Relaxed structures: Ba3Ru2NiO9

In Ba3Ru2NiO9, one Ru atom in 4 was replaced by Fe, Co or Re. All runs used one cell of 30 atoms, in which the atoms and the lattice relaxed.

Ba3Ru2NiO9 (P-3m1), spin-polarized, not the ground state, relaxed in r2SCAN+rVV10:
{"group": "P-3m1", "cell": {"a": 5.658, "c": 6.934}, "sites": [["Ba", "1a", 0, 0, 0], ["Ba", "2d", "1/3", "2/3", 0.3349], ["Ni", "1b", 0, 0, 0.5], ["O", "3e", 0, 0.5, 0], ["O", "6i", 0.1711, 0.3421, 0.6723], ["Ru", "2d", "1/3", "2/3", 0.8259]]}

Ba3Ru2NiO9 (P-3m1), spin-polarized, not the ground state, relaxed in HSE12:
{"group": "P-3m1", "cell": {"a": 5.659, "c": 6.937}, "sites": [["Ba", "1a", 0, 0, 0], ["Ba", "2d", "1/3", "2/3", 0.6659], ["Ni", "1b", 0, 0, 0.5], ["O", "3e", 0, 0.5, 0], ["O", "6i", 0.1737, 0.3475, 0.3242], ["Ru", "2d", "1/3", "2/3", 0.173]]}

Fe substituting for Ru in Ba3Ru2NiO9 (P-3m1), 1 in 4, spin-polarized, not the ground state, relaxed in r2SCAN:
30
Lattice="5.645 0 0 -2.8225 4.8887 0 0 0 13.8461" pbc="T T T"
Ba 0 0 0.012
O 2.822 0.006 0.019
O 1.416 2.441 0.019
O 4.229 2.441 0.019
Ru 2.822 1.63 1.222
O 1.44 0.832 2.296
O 4.205 0.832 2.296
O 2.822 3.225 2.296
Ba 0 3.259 2.35
Ni 0 0 3.494
Ba 2.822 1.63 4.641
O 0 1.72 4.685
O -1.333 4.029 4.685
O 1.333 4.029 4.685
Fe 0 3.259 5.684
Ba 0 0 6.909
O -1.387 2.458 6.894
O 1.387 2.458 6.894
O 0 4.861 6.894
Ru 2.822 1.63 8.068
O 1.45 0.837 9.172
O 4.195 0.837 9.172
O 2.822 3.215 9.172
Ba 0 3.259 9.185
Ni 0 0 10.355
Ba 2.822 1.63 11.493
O 0 1.672 11.584
O -1.375 4.053 11.584
O 1.375 4.053 11.584
Ru 0 3.259 12.637

Fe substituting for Ru in Ba3Ru2NiO9 (P-3m1), 1 in 4, spin-polarized, not the ground state, relaxed in PBEsol:
30
Lattice="5.5866 0 0 -2.7933 4.8381 0 0 0 13.7091" pbc="T T T"
Ba 0 0 0.012
O 2.793 0.002 0.01
O 1.398 2.418 0.01
O 4.189 2.418 0.01
Ru 2.793 1.613 1.194
O 1.416 0.817 2.267
O 4.171 0.817 2.267
Ba 0 3.225 2.343
O 2.793 3.203 2.267
Ni 0 0 3.494
Ba 2.793 1.613 4.584
O 0 1.679 4.621
O -1.339 3.999 4.621
O 1.339 3.999 4.621
Fe 0 3.225 5.614
Ba 0 0 6.843
O -1.379 2.43 6.838
O 1.379 2.43 6.838
O 0 4.817 6.838
Ru 2.793 1.613 7.977
O 1.424 0.822 9.102
O 4.163 0.822 9.102
Ba 0 3.225 9.105
O 2.793 3.194 9.102
Ni 0 0 10.25
Ba 2.793 1.613 11.364
O 0 1.642 11.464
O -1.372 4.017 11.464
O 1.372 4.017 11.464
Ru 0 3.225 12.533

Fe substituting for Ru in Ba3Ru2NiO9 (P-3m1), 1 in 4, spin-polarized, not the ground state, relaxed in r2SCAN+rVV10:
30
Lattice="5.6232 0 0 -2.8116 4.8698 0 0 0 13.7901" pbc="T T T"
Ba 0 0 0.012
O 2.812 0.005 0.018
O 1.411 2.432 0.018
O 4.213 2.432 0.018
Ru 2.812 1.623 1.22
O 1.431 0.826 2.292
O 4.192 0.826 2.292
Ba 0 3.247 2.343
O 2.812 3.217 2.292
Ni 0 0 3.485
Ba 2.812 1.623 4.621
O 0 1.711 4.665
O -1.33 4.014 4.665
O 1.33 4.014 4.665
Fe 0 3.247 5.666
Ba 0 0 6.881
O -1.378 2.451 6.861
O 1.378 2.451 6.861
O 0 4.837 6.861
Ru 2.812 1.623 8.035
O 1.441 0.832 9.134
O 4.182 0.832 9.134
O 2.812 3.205 9.134
Ba 0 3.247 9.153
Ni 0 0 10.316
Ba 2.812 1.623 11.447
O 0 1.661 11.532
O -1.373 4.039 11.532
O 1.373 4.039 11.532
Ru 0 3.247 12.586

Fe substituting for Ru in Ba3Ru2NiO9 (P-3m1), 1 in 4, spin-polarized, not the ground state, relaxed in HSE12:
30
Lattice="5.6305 0 0 -2.8153 4.8762 0 0 0 13.8177" pbc="T T T"
Ba 0 0 0.006
O 2.815 0.008 0.017
O 1.414 2.434 0.017
O 4.216 2.434 0.017
Ru 2.815 1.625 1.208
O 1.457 0.841 2.265
O 4.174 0.841 2.265
O 2.815 3.194 2.265
Ba 0 3.251 2.338
Ni 0 0 3.449
Ba 2.815 1.625 4.636
O 0 1.73 4.683
O -1.317 4.011 4.683
O 1.317 4.011 4.683
Fe 0 3.251 5.71
Ba 0 0 6.9
O -1.39 2.448 6.886
O 1.39 2.448 6.886
O 0 4.856 6.886
Ru 2.815 1.625 8.062
O 1.465 0.846 9.135
O 4.166 0.846 9.135
O 2.815 3.185 9.135
Ba 0 3.251 9.171
Ni 0 0 10.339
Ba 2.815 1.625 11.479
O 0 1.691 11.584
O -1.351 4.031 11.584
O 1.351 4.031 11.584
Ru 0 3.251 12.622

Co substituting for Ru in Ba3Ru2NiO9 (P-3m1), 1 in 4, spin-polarized, not the ground state, relaxed in r2SCAN:
30
Lattice="5.6518 0 0 -2.8259 4.8946 0 0 0 13.8689" pbc="T T T"
Ba 0 0 0.008
O 2.826 0.004 0.012
O 1.416 2.445 0.012
O 4.235 2.445 0.012
Ru 2.826 1.632 1.215
O 1.446 0.835 2.282
O 4.206 0.835 2.282
O 2.826 3.225 2.282
Ba 0 3.263 2.358
Ni 0 0 3.509
Ba 2.826 1.632 4.649
O 0 1.657 4.673
O -1.391 4.066 4.673
O 1.391 4.066 4.673
Co 0 3.263 5.634
Ba 0 0 6.919
O 2.826 0.03 6.955
O 1.439 2.432 6.955
O 4.213 2.432 6.955
Ru 2.826 1.632 8.074
O 1.455 0.84 9.206
O 4.197 0.84 9.206
O 2.826 3.215 9.206
Ba 0 3.263 9.193
Ni 0 0 10.37
Ba 2.826 1.632 11.509
O 0 1.678 11.607
O -1.373 4.056 11.607
O 1.373 4.056 11.607
Ru 0 3.263 12.657

Co substituting for Ru in Ba3Ru2NiO9 (P-3m1), 1 in 4, spin-polarized, not the ground state, relaxed in PBEsol (doubtful):
30
Lattice="5.6012 0 0 -2.8006 4.8508 0 0 0 13.7545" pbc="T T T"
Ba 0 0 0.004
O -1.398 2.426 0.002
O 1.398 2.426 0.002
O 0 4.849 0.002
Ru 2.801 1.617 1.181
O 1.431 0.826 2.249
O 4.171 0.826 2.249
O 2.801 3.199 2.249
Ba 0 3.234 2.316
Ni 0 0 3.514
O 0 1.618 4.616
Ba 2.801 1.617 4.592
O -1.399 4.042 4.616
O 1.399 4.042 4.616
Co 0 3.234 5.514
Ba 0 0 6.869
O 2.801 0.041 6.923
O 1.435 2.405 6.923
O 4.166 2.405 6.923
Ru 2.801 1.617 8.023
Ba 0 3.234 9.149
O 1.43 0.826 9.155
O 4.171 0.826 9.155
O 2.801 3.199 9.155
Ni 0 0 10.294
Ba 2.801 1.617 11.42
O 0 1.654 11.505
O -1.368 4.024 11.505
O 1.368 4.024 11.505
Ru 0 3.234 12.588

Co substituting for Ru in Ba3Ru2NiO9 (P-3m1), 1 in 4, spin-polarized, not the ground state, relaxed in r2SCAN+rVV10:
30
Lattice="5.6467 0 0 -2.8234 4.8902 0 0 0 13.8522" pbc="T T T"
Ba 0 0 0
O 2.823 0.001 0.006
O 1.412 2.445 0.006
O 4.235 2.445 0.006
Ru 2.823 1.63 1.204
O 1.45 0.837 2.275
O 4.197 0.837 2.275
O 2.823 3.216 2.275
Ba 0 3.26 2.316
Ni 0 0 3.485
Ba 2.823 1.63 4.636
O 0 1.658 4.669
O -1.388 4.061 4.669
O 1.388 4.061 4.669
Co 0 3.26 5.566
Ba 0 0 6.93
O 2.823 0.04 6.974
O 1.446 2.425 6.974
O 4.201 2.425 6.974
Ru 2.823 1.63 8.08
O 1.45 0.837 9.204
O 4.197 0.837 9.204
O 2.823 3.216 9.204
Ba 0 3.26 9.196
Ni 0 0 10.372
Ba 2.823 1.63 11.501
O 0 1.674 11.59
O -1.374 4.053 11.59
O 1.374 4.053 11.59
Ru 0 3.26 12.638

Co substituting for Ru in Ba3Ru2NiO9 (P-3m1), 1 in 4, spin-polarized, not the ground state, relaxed in HSE06:
30
Lattice="5.6441 0 0 -2.822 4.8879 0 0 0 13.8783" pbc="T T T"
Ba 0 0 0.004
O 2.822 0.003 0.003
O 1.414 2.442 0.003
O 4.23 2.442 0.003
Ru 2.822 1.629 1.206
O 1.46 0.843 2.262
O 4.184 0.843 2.262
O 2.822 3.202 2.262
Ba 0 3.259 2.337
Ni 0 0 3.486
Ba 2.822 1.629 4.641
O 0 1.664 4.681
O -1.381 4.056 4.681
O 1.381 4.056 4.681
Co 0 3.259 5.675
Ba 0 0 6.922
O 2.822 0.056 6.965
O 1.459 2.416 6.965
O 4.185 2.416 6.965
Ru 2.822 1.629 8.092
O 1.479 0.854 9.201
O 4.165 0.854 9.201
O 2.822 3.18 9.201
Ba 0 3.259 9.234
Ni 0 0 10.401
Ba 2.822 1.629 11.539
O 0 1.692 11.623
O -1.356 4.042 11.623
O 1.356 4.042 11.623
Ru 0 3.259 12.674

Re substituting for Ru in Ba3Ru2NiO9 (P-3m1), 1 in 4, spin-polarized, not the ground state, relaxed in r2SCAN:
30
Lattice="5.6779 0 0 -2.839 4.9172 0 0 0 13.9539" pbc="T T T"
O 2.839 0.002 0.012
O 1.422 2.457 0.012
O 4.256 2.457 0.012
Ru 2.839 1.639 1.193
O 1.46 0.843 2.311
O 4.218 0.843 2.311
O 2.839 3.232 2.311
Ba 0 3.278 2.273
Ni 0 0 3.446
Ba 2.839 1.639 4.546
O 0 1.717 4.739
O -1.352 4.059 4.739
O 1.352 4.059 4.739
Re 0 3.278 5.811
O -1.37 2.487 6.93
O 1.37 2.487 6.93
O 0 4.86 6.93
Ba 0 0 7.072
Ru 2.839 1.639 8.145
O 1.455 0.84 9.229
O 4.223 0.84 9.229
O 2.839 3.237 9.229
Ba 0 3.278 9.403
Ni 0 0 10.49
Ba 2.839 1.639 11.595
O 0 1.683 11.672
O -1.382 4.076 11.672
O 1.381 4.076 11.672
Ru 0 3.278 12.755
Ba 0 0 13.947

Re substituting for Ru in Ba3Ru2NiO9 (P-3m1), 1 in 4, spin-polarized, not the ground state, relaxed in PBEsol:
30
Lattice="5.6276 0 0 -2.8138 4.8737 0 0 0 13.8381" pbc="T T T"
O 2.814 0 0.011
O -1.407 2.437 0.011
O 1.407 2.437 0.011
Ru 2.814 1.625 1.176
O 1.438 0.83 2.304
O 4.19 0.83 2.304
Ba 0 3.249 2.251
O 2.814 3.213 2.304
Ni 0 0 3.403
Ba 2.814 1.625 4.494
O 0 1.693 4.696
O -1.348 4.027 4.696
O 1.348 4.027 4.696
Re 0 3.249 5.765
O -1.364 2.461 6.877
O 1.364 2.461 6.877
O 0 4.825 6.877
Ba 0 0 7.028
Ru 2.814 1.625 8.071
O 1.432 0.826 9.158
O 4.196 0.826 9.158
O 2.814 3.221 9.158
Ba 0 3.249 9.338
Ni 0 0 10.419
Ba 2.814 1.625 11.486
O 0 1.654 11.561
O -1.381 4.047 11.561
O 1.381 4.047 11.561
Ru 0 3.249 12.651
Ba 0 0 13.826

Re substituting for Ru in Ba3Ru2NiO9 (P-3m1), 1 in 4, spin-polarized, not the ground state, relaxed in r2SCAN+rVV10:
30
Lattice="5.6565 0 0 -2.8282 4.8986 0 0 0 13.9009" pbc="T T T"
O 2.828 0.002 0.011
O 1.416 2.448 0.011
O 4.24 2.448 0.011
Ru 2.828 1.633 1.188
O 1.451 0.838 2.305
O 4.205 0.838 2.305
O 2.828 3.223 2.305
Ba 0 3.266 2.267
Ni 0 0 3.438
Ba 2.828 1.633 4.528
O 0 1.706 4.718
O -1.351 4.046 4.718
O 1.351 4.046 4.718
Re 0 3.266 5.788
O -1.368 2.476 6.905
O 1.368 2.476 6.905
O 0 4.845 6.905
Ba 0 0 7.043
Ru 2.828 1.633 8.114
O 1.447 0.836 9.196
O 4.209 0.836 9.196
O 2.828 3.227 9.196
Ba 0 3.266 9.367
Ni 0 0 10.448
Ba 2.828 1.633 11.55
O 0 1.673 11.625
O -1.379 4.062 11.625
O 1.379 4.062 11.625
Ru 0 3.266 12.707
Ba 0 0 13.894
